Relaxed structures: CdZnTe2

One point defect at a time was put into CdZnTe2: Te vacancy; Zn-on-Te antisite. The perfect cell has 32 atoms. Its lattice was held, and the atoms relaxed.

A neutral Zn-on-Te antisite in CdZnTe2 (P-4m2), 32-atom cell, relaxed in PBEsol:
{"group": "Fmm2", "cell": {"a": 17.701, "b": 17.701, "c": 12.629}, "sites": [["Cd", "8c", 0, 0.0818, 0.3932], ["Cd", "8c", 0, 0.1358, 0.8637], ["Cd", "16e", 0.2424, 0.1256, 0.3751], ["Te", "4a", 0, 0, 0.7439], ["Te", "8b", 0.25, 0.25, 0.2394], ["Te", "8c", 0, 0.2251, 0.2515], ["Te", "8d", 0.2349, 0, 0.2395], ["Te", "16e", 0.1238, 0.1255, 0.5212], ["Te", "16e", 0.1257, 0.1289, 0.9993], ["Zn", "4a", 0, 0, 0.2088], ["Zn", "8d", 0.1193, 0, 0.0982], ["Zn", "8d", 0.132, 0, 0.6349], ["Zn", "16e", 0.1209, 0.2461, 0.131]]}
